Crystal record: ZrVO4 (Pnna)

The starting structure is that of BiNbO4 (Pnna), with Bi replaced by V, and Nb replaced by Zr.

Method
VASP relaxed the atoms and the lattice in PBE+U, with PBE PAW potentials (O, V_pv, Zr_sv), a 520 eV cutoff, Gaussian smearing of 0.05 eV, U = 3.25 eV on V d and 5×2×5 k-points along the computed cell's own vectors. r2SCAN was run once at that geometry, with no U, from the same starting spins. The spins are collinear and spin–orbit coupling is left out, so no moment has an orbital part. An atom's moment is the part within a sphere round it, so the atoms' moments needn't add up to the cell's. In a test, such moments on V to Ni lay typically 0.2 to 0.4 μB from measured ordered moments. In a test, a search of spin orders like the one below ended with antiparallel spins for three in four known antiferromagnets, and with parallel ones for seven in eight ferromagnets.

Computing times, on virtual CPUs of a shared Intel Xeon server
Method | k-points | Work | Runs | Total CPU time
PBE+U (VASP) | 5×2×5 | 1 cell of 24 atoms, relaxed | 5 | 1.8 h
r2SCAN (VASP) | 5×2×5 | 1 cell of 24 atoms, fixed geometry | 1 | 50 min
A total includes any relaxation, mostly from another method's geometry, and further runs for band edges, spin states, other properties or references, whose cells and meshes can differ.

The atoms moved far, or the cell changed much in shape, as it relaxed. So its bonds may not be those of the starting structure. The PBE+U formation energy is against the pure elements, each relaxed by the same method but with no U on V. It includes the fitted corrections of Wang et al. (2021) that the Materials Project uses: −0.687 eV for each O and −1.700 eV for each V. In a test on known compounds, such values lay typically 0.05 eV per atom from measured enthalpies, and over 0.18 in one case of ten. It doesn't show whether the crystal is stable against other compounds.

Structure
The crystal is orthorhombic (Pnna). Its 24-atom cell in JSON:
{"lattice_angstrom": [[5.0648, 0.0, 0.0], [0.0, 9.8205, 0.0], [0.0, 0.0, 5.1796]], "species": ["O", "O", "O", "O", "O", "O", "O", "O", "O", "O", "O", "O", "O", "O", "O", "O", "V", "V", "V", "V", "Zr", "Zr", "Zr", "Zr"], "fractional": [[0.0191, 0.3782, 0.0651], [0.4809, 0.6218, 0.0651], [0.0191, 0.1218, 0.4349], [0.4809, 0.8782, 0.4349], [0.9809, 0.6218, 0.9349], [0.5191, 0.3782, 0.9349], [0.9809, 0.8782, 0.5651], [0.5191, 0.1218, 0.5651], [0.13, 0.3662, 0.5778], [0.37, 0.6338, 0.5778], [0.13, 0.1338, 0.9222], [0.37, 0.8662, 0.9222], [0.87, 0.6338, 0.4222], [0.63, 0.3662, 0.4222], [0.87, 0.8662, 0.0778], [0.63, 0.1338, 0.0778], [0.75, 0.0, 0.2994], [0.75, 0.5, 0.2006], [0.25, 0.0, 0.7006], [0.25, 0.5, 0.7994], [0.8157, 0.25, 0.75], [0.6843, 0.75, 0.75], [0.1843, 0.75, 0.25], [0.3157, 0.25, 0.25]]}

Spin moments in μB, in the same order of atoms:
PBE+U: −0.02 −0.02 −0.02 −0.02 −0.02 −0.02 −0.02 −0.02 −0.02 −0.02 −0.02 −0.02 −0.02 −0.02 −0.02 −0.02 1.02 1.02 1.02 1.02 0.02 0.02 0.02 0.02
r2SCAN: −0.02 −0.02 −0.02 −0.02 −0.02 −0.02 −0.02 −0.02 −0.02 −0.02 −0.02 −0.02 −0.02 −0.02 −0.02 −0.02 1.00 1.00 1.00 1.00 0.03 0.03 0.03 0.03

Results
Property | Method and value
Net spin moment of the 24-atom cell | PBE+U gives 4.00 μB, r2SCAN gives 4.00 μB
Formation energy | PBE+U gives −3.168 eV/atom
Volume | PBE+U gives 10.73 Å³ per atom

In PBE+U the state given has parallel spins, and a gap at the computed k-points. Its spins started with sizes of 3 μB on V. The crystal was first relaxed from a start with parallel spins, and two other patterns of signs were then tried at that geometry. The first state is the one given. The nearest other had antiparallel spins that cancel, and lay within 1 meV per atom of V of it, above or below. So small a difference leaves the true order open. The relaxation kept the symmetry of the atoms and their starting spins. Any distortions of under 0.02 Å were then averaged out.